Relaxed structures: WMoSSe3

In WMoSSe3, one Se atom in 18 (site 6 of 6) was replaced by P or Br. All runs used one cell of 36 atoms, in which the atoms and the lattice relaxed.

Br substituting for Se (site 6 of 6) in WMoSSe3 (P3m1), 1 in 18, relaxed in rev-vdW-DF2 (VASP):
{"group": "P31m", "cell": {"a": 5.651, "c": 25.783}, "sites": [["Br", "1a", 0, 0, 0.4443], ["Mo", "1a", 0, 0, 0.1222], ["Mo", "2b", "1/3", "2/3", 0.1223], ["Mo", "3c", 0, 0.3336, 0.878], ["S", "1a", 0, 0, 0.9371], ["S", "2b", "1/3", "2/3", 0.9372], ["S", "3c", 0, 0.3333, 0.5631], ["Se", "1a", 0, 0, 0.3134], ["Se", "1a", 0, 0, 0.8119], ["Se", "2b", "1/3", "2/3", 0.3085], ["Se", "2b", "1/3", "2/3", 0.4448], ["Se", "2b", "1/3", "2/3", 0.8119], ["Se", "3c", 0, 0.3329, 0.1879], ["Se", "3c", 0, 0.3336, 0.6892], ["Se", "3c", 0, 0.3336, 0.0566], ["W", "1a", 0, 0, 0.6227], ["W", "2b", "1/3", "2/3", 0.6226], ["W", "3c", 0, 0.3524, 0.3765]]}
